Relaxed structures: Zr3GeO

Films of Zr3GeO with (100) faces were cut to different thicknesses. Each has the bulk's composition, and bare surfaces. Indices refer to the conventional cell of the ordered crystal (Cmcm). The in-plane lattice was held at the bulk's, and all atoms relaxed.

Zr3GeO (Cmcm), relaxed in r2SCAN+D3(BJ):
{"group": "Cmcm", "cell": {"a": 3.528, "b": 11.001, "c": 8.535}, "sites": [["Ge", "4c", 0, 0.2537, 0.25], ["O", "4a", 0, 0, 0], ["Zr", "4c", 0, 0.0573, 0.75], ["Zr", "8f", 0, 0.3639, 0.5537]]}

The (100) surface of Zr3GeO (Cmcm), 3.5 Å film, relaxed in r2SCAN:
20
Lattice="8.5627 0 0 0 11.0651 0 0 0 14.7617" pbc="T T F"
Zr 0.468 1.976 6.209
Zr 3.813 1.976 6.209
Zr 4.749 9.089 6.209
Zr 8.095 9.089 6.209
Ge 6.422 3.035 6.449
Ge 2.141 8.03 6.449
O 0 0 6.639
O 4.281 0 6.639
Zr 6.422 0.367 7.341
Zr 2.141 10.698 7.341
Zr 2.141 5.166 7.42
Zr 6.422 5.899 7.42
O 0 5.533 8.123
O 4.281 5.533 8.123
Ge 2.141 2.497 8.313
Ge 6.422 8.568 8.313
Zr 4.749 3.557 8.553
Zr 8.095 3.557 8.553
Zr 0.468 7.508 8.553
Zr 3.813 7.508 8.553

The (100) surface of Zr3GeO (Cmcm), 3.5 Å film, relaxed in PBEsol:
20
Lattice="8.5156 0 0 0 10.8939 0 0 0 14.7617" pbc="T T F"
Zr 0.469 1.969 6.209
Zr 3.789 1.969 6.209
Zr 4.726 8.925 6.209
Zr 8.047 8.925 6.209
Ge 6.387 3.015 6.455
Ge 2.129 7.879 6.455
O 0 0 6.613
O 4.258 0 6.613
Zr 6.387 0.366 7.32
Zr 2.129 10.528 7.32
Zr 2.129 5.081 7.442
Zr 6.387 5.813 7.442
O 0 5.447 8.149
O 4.258 5.447 8.149
Ge 2.129 2.432 8.306
Ge 6.387 8.462 8.306
Zr 4.726 3.478 8.553
Zr 8.047 3.478 8.553
Zr 0.469 7.415 8.553
Zr 3.789 7.415 8.553

The (100) surface of Zr3GeO (Cmcm), 3.5 Å film, relaxed in r2SCAN+D3(BJ):
20
Lattice="8.535 0 0 0 11.001 0 0 0 14.7617" pbc="T T F"
Zr 0.47 1.979 6.199
Zr 3.797 1.979 6.199
Zr 4.738 9.022 6.199
Zr 8.065 9.022 6.199
Ge 6.401 3.037 6.442
Ge 2.134 7.964 6.442
O 0 0 6.616
O 4.268 0 6.616
Zr 6.401 0.37 7.336
Zr 2.134 10.631 7.336
Zr 2.134 5.131 7.425
Zr 6.401 5.87 7.425
O 0 5.501 8.146
O 4.268 5.501 8.146
Ge 2.134 2.463 8.32
Ge 6.401 8.538 8.32
Zr 4.738 3.522 8.562
Zr 8.065 3.522 8.562
Zr 0.47 7.479 8.562
Zr 3.797 7.479 8.562

The (100) surface of Zr3GeO (Cmcm), 5.3 Å film, relaxed in r2SCAN:
30
Lattice="8.5627 0 0 0 11.0651 0 0 0 16.5235" pbc="T T F"
Ge 6.422 2.744 6.252
Ge 2.141 8.321 6.252
Zr 0.335 1.479 6.66
Zr 3.947 1.479 6.66
Zr 2.141 5.116 6.705
Zr 6.422 5.949 6.705
Zr 4.616 9.586 6.66
Zr 8.228 9.586 6.66
O 0 5.533 6.788
O 4.281 5.533 6.788
O 0 0 8.262
O 4.281 0 8.262
Zr 6.422 0.721 8.262
Ge 2.141 2.874 8.262
Zr 4.741 3.904 8.262
Zr 8.103 3.904 8.262
Zr 0.46 7.162 8.262
Zr 3.822 7.162 8.262
Ge 6.422 8.191 8.262
Zr 2.141 10.344 8.262
O 0 5.533 9.736
O 4.281 5.533 9.736
Zr 2.141 5.116 9.818
Zr 6.422 5.949 9.818
Zr 0.335 1.479 9.863
Zr 3.947 1.479 9.863
Zr 4.616 9.586 9.863
Zr 8.228 9.586 9.863
Ge 6.422 2.744 10.271
Ge 2.141 8.321 10.271

The (100) surface of Zr3GeO (Cmcm), 5.3 Å film, relaxed in PBEsol:
30
Lattice="8.5156 0 0 0 10.8939 0 0 0 16.5235" pbc="T T F"
Ge 6.387 2.685 6.275
Ge 2.129 8.209 6.275
Zr 0.341 1.457 6.681
Zr 3.916 1.457 6.681
Zr 2.129 5.043 6.711
Zr 6.387 5.851 6.711
Zr 4.599 9.437 6.681
Zr 8.174 9.437 6.681
O 0 5.447 6.774
O 4.258 5.447 6.774
O 0 0 8.262
O 4.258 0 8.262
Zr 6.387 0.679 8.262
Ge 2.129 2.825 8.262
Zr 4.712 3.849 8.262
Zr 8.061 3.849 8.262
Zr 0.454 7.045 8.262
Zr 3.804 7.045 8.262
Ge 6.387 8.069 8.262
Zr 2.129 10.214 8.262
O 0 5.447 9.75
O 4.258 5.447 9.75
Zr 0.341 1.457 9.842
Zr 3.916 1.457 9.842
Zr 2.129 5.043 9.813
Zr 6.387 5.851 9.813
Zr 4.599 9.437 9.842
Zr 8.174 9.437 9.842
Ge 6.387 2.685 10.249
Ge 2.129 8.209 10.249

The (100) surface of Zr3GeO (Cmcm), 5.3 Å film, relaxed in r2SCAN+D3(BJ):
30
Lattice="8.535 0 0 0 11.001 0 0 0 16.5235" pbc="T T F"
Ge 6.401 2.733 6.249
Ge 2.134 8.268 6.249
Zr 0.337 1.473 6.655
Zr 3.931 1.473 6.655
Zr 2.134 5.08 6.696
Zr 6.401 5.921 6.696
Zr 4.604 9.528 6.655
Zr 8.198 9.528 6.655
O 0 5.501 6.781
O 4.268 5.501 6.781
O 0 0 8.262
O 4.268 0 8.262
Zr 6.401 0.716 8.262
Ge 2.134 2.852 8.262
Zr 4.729 3.883 8.262
Zr 8.074 3.883 8.262
Zr 0.461 7.118 8.262
Zr 3.806 7.118 8.262
Ge 6.401 8.149 8.262
Zr 2.134 10.285 8.262
O 0 5.501 9.743
O 4.268 5.501 9.743
Zr 2.134 5.08 9.828
Zr 6.401 5.921 9.828
Zr 0.337 1.473 9.868
Zr 3.931 1.473 9.868
Zr 4.604 9.528 9.868
Zr 8.198 9.528 9.868
Ge 6.401 2.733 10.274
Ge 2.134 8.268 10.274

The (100) surface of Zr3GeO (Cmcm), 7.0 Å film, relaxed in r2SCAN:
40
Lattice="8.5627 0 0 0 11.0651 0 0 0 18.2852" pbc="T T F"
Ge 6.422 2.809 6.326
Ge 2.141 8.256 6.326
Zr 0.287 1.484 6.629
Zr 3.994 1.484 6.629
Zr 2.141 5.171 6.621
Zr 6.422 5.895 6.621
Zr 4.568 9.581 6.629
Zr 8.276 9.581 6.629
O 0 5.533 6.834
O 4.281 5.533 6.834
Ge 2.141 2.874 8.062
Ge 6.422 8.191 8.062
O 0 0 8.285
O 4.281 0 8.285
Zr 6.422 0.685 8.266
Zr 4.769 3.957 8.284
Zr 8.075 3.957 8.284
Zr 0.487 7.109 8.284
Zr 3.794 7.109 8.284
Zr 2.141 10.38 8.266
Zr 0.487 1.576 10.001
Zr 3.794 1.576 10.001
Zr 2.141 4.848 10.019
O 0 5.533 10
O 4.281 5.533 10
Zr 6.422 6.217 10.019
Zr 4.769 9.489 10.001
Zr 8.075 9.489 10.001
Ge 6.422 2.658 10.223
Ge 2.141 8.407 10.223
O 0 0 11.451
O 4.281 0 11.451
Zr 6.422 0.362 11.665
Zr 4.568 4.049 11.656
Zr 8.276 4.049 11.656
Zr 0.287 7.016 11.656
Zr 3.994 7.016 11.656
Zr 2.141 10.703 11.665
Ge 2.141 2.724 11.959
Ge 6.422 8.341 11.959

The (100) surface of Zr3GeO (Cmcm), 7.0 Å film, relaxed in PBEsol:
40
Lattice="8.5156 0 0 0 10.8939 0 0 0 18.2852" pbc="T T F"
Ge 6.387 2.748 6.344
Ge 2.129 8.146 6.344
Zr 2.129 5.067 6.623
Zr 6.387 5.827 6.623
Zr 0.295 1.463 6.66
Zr 3.963 1.463 6.66
Zr 4.553 9.431 6.66
Zr 8.221 9.431 6.66
O 0 5.447 6.804
O 4.258 5.447 6.804
Ge 2.129 2.808 8.101
Ge 6.387 8.086 8.101
O 0 0 8.291
O 4.258 0 8.291
Zr 6.387 0.644 8.29
Zr 4.74 3.903 8.275
Zr 8.034 3.903 8.275
Zr 0.482 6.991 8.275
Zr 3.776 6.991 8.275
Zr 2.129 10.25 8.29
Zr 0.482 1.544 10.01
Zr 3.776 1.544 10.01
Zr 2.129 4.803 9.996
O 0 5.447 9.995
O 4.258 5.447 9.995
Zr 6.387 6.091 9.996
Zr 4.74 9.35 10.01
Zr 8.034 9.35 10.01
Ge 6.387 2.639 10.185
Ge 2.129 8.255 10.185
O 0 0 11.481
O 4.258 0 11.481
Zr 4.553 3.984 11.625
Zr 8.221 3.984 11.625
Zr 0.295 6.91 11.625
Zr 3.963 6.91 11.625
Zr 6.387 0.38 11.663
Zr 2.129 10.513 11.663
Ge 2.129 2.699 11.942
Ge 6.387 8.195 11.942

The (100) surface of Zr3GeO (Cmcm), 7.0 Å film, relaxed in r2SCAN+D3(BJ):
40
Lattice="8.535 0 0 0 11.001 0 0 0 18.2852" pbc="T T F"
Ge 6.401 2.796 6.319
Ge 2.134 8.205 6.319
Zr 0.293 1.481 6.62
Zr 3.974 1.481 6.62
Zr 2.134 5.13 6.609
Zr 6.401 5.871 6.609
Zr 4.561 9.52 6.62
Zr 8.242 9.52 6.62
O 0 5.501 6.826
O 4.268 5.501 6.826
Ge 2.134 2.855 8.074
Ge 6.401 8.146 8.074
O 0 0 8.278
O 4.268 0 8.278
Zr 6.401 0.683 8.259
Zr 4.757 3.937 8.286
Zr 8.046 3.937 8.286
Zr 0.489 7.064 8.286
Zr 3.778 7.064 8.286
Zr 2.134 10.318 8.259
Zr 0.489 1.563 9.999
Zr 3.778 1.563 9.999
Zr 2.134 4.818 10.026
O 0 5.501 10.007
O 4.268 5.501 10.007
Zr 6.401 6.183 10.026
Zr 4.757 9.438 9.999
Zr 8.046 9.438 9.999
Ge 6.401 2.646 10.211
Ge 2.134 8.355 10.211
O 0 0 11.46
O 4.268 0 11.46
Zr 6.401 0.37 11.677
Zr 4.561 4.019 11.666
Zr 8.242 4.019 11.666
Zr 0.293 6.982 11.666
Zr 3.974 6.982 11.666
Zr 2.134 10.631 11.677
Ge 2.134 2.704 11.966
Ge 6.401 8.297 11.966
